Relaxed structures: PdIn

Hydrostatic pressure was applied to PdIn. The atoms and the lattice relaxed at each pressure.

PdIn (Pm-3m), at 2.5 GPa, relaxed in PBEsol (VASP):
{"group": "Pm-3m", "cell": {"a": 3.23}, "sites": [["In", "1a", 0, 0, 0], ["Pd", "1b", 0.5, 0.5, 0.5]]}

PdIn (Pm-3m), at 2.5 GPa, relaxed in PBE (Quantum ESPRESSO):
{"group": "Pm-3m", "cell": {"a": 3.285}, "sites": [["In", "1a", 0, 0, 0], ["Pd", "1b", 0.5, 0.5, 0.5]]}

PdIn (Pm-3m), at 2.5 GPa, relaxed in rSCAN (VASP):
{"group": "Pm-3m", "cell": {"a": 3.252}, "sites": [["In", "1a", 0, 0, 0], ["Pd", "1b", 0.5, 0.5, 0.5]]}

PdIn (Pm-3m), at 5 GPa, relaxed in PBEsol (VASP):
{"group": "Pm-3m", "cell": {"a": 3.213}, "sites": [["In", "1a", 0, 0, 0], ["Pd", "1b", 0.5, 0.5, 0.5]]}

PdIn (Pm-3m), at 5 GPa, relaxed in PBE (Quantum ESPRESSO):
{"group": "Pm-3m", "cell": {"a": 3.265}, "sites": [["In", "1a", 0, 0, 0], ["Pd", "1b", 0.5, 0.5, 0.5]]}

PdIn (Pm-3m), at 5 GPa, relaxed in rSCAN (VASP):
{"group": "Pm-3m", "cell": {"a": 3.235}, "sites": [["In", "1a", 0, 0, 0], ["Pd", "1b", 0.5, 0.5, 0.5]]}

PdIn (Pm-3m), at 7.5 GPa, relaxed in PBEsol (VASP):
{"group": "Pm-3m", "cell": {"a": 3.198}, "sites": [["In", "1a", 0, 0, 0], ["Pd", "1b", 0.5, 0.5, 0.5]]}

PdIn (Pm-3m), at 7.5 GPa, relaxed in PBE (Quantum ESPRESSO):
{"group": "Pm-3m", "cell": {"a": 3.247}, "sites": [["In", "1a", 0, 0, 0], ["Pd", "1b", 0.5, 0.5, 0.5]]}

PdIn (Pm-3m), at 7.5 GPa, relaxed in rSCAN (VASP):
{"group": "Pm-3m", "cell": {"a": 3.219}, "sites": [["In", "1a", 0, 0, 0], ["Pd", "1b", 0.5, 0.5, 0.5]]}

PdIn (Pm-3m), at 10 GPa, relaxed in PBEsol (VASP):
{"group": "Pm-3m", "cell": {"a": 3.183}, "sites": [["In", "1a", 0, 0, 0], ["Pd", "1b", 0.5, 0.5, 0.5]]}

PdIn (Pm-3m), at 10 GPa, relaxed in PBE (Quantum ESPRESSO):
{"group": "Pm-3m", "cell": {"a": 3.23}, "sites": [["In", "1a", 0, 0, 0], ["Pd", "1b", 0.5, 0.5, 0.5]]}

PdIn (Pm-3m), at 10 GPa, relaxed in rSCAN (VASP):
{"group": "Pm-3m", "cell": {"a": 3.204}, "sites": [["In", "1a", 0, 0, 0], ["Pd", "1b", 0.5, 0.5, 0.5]]}
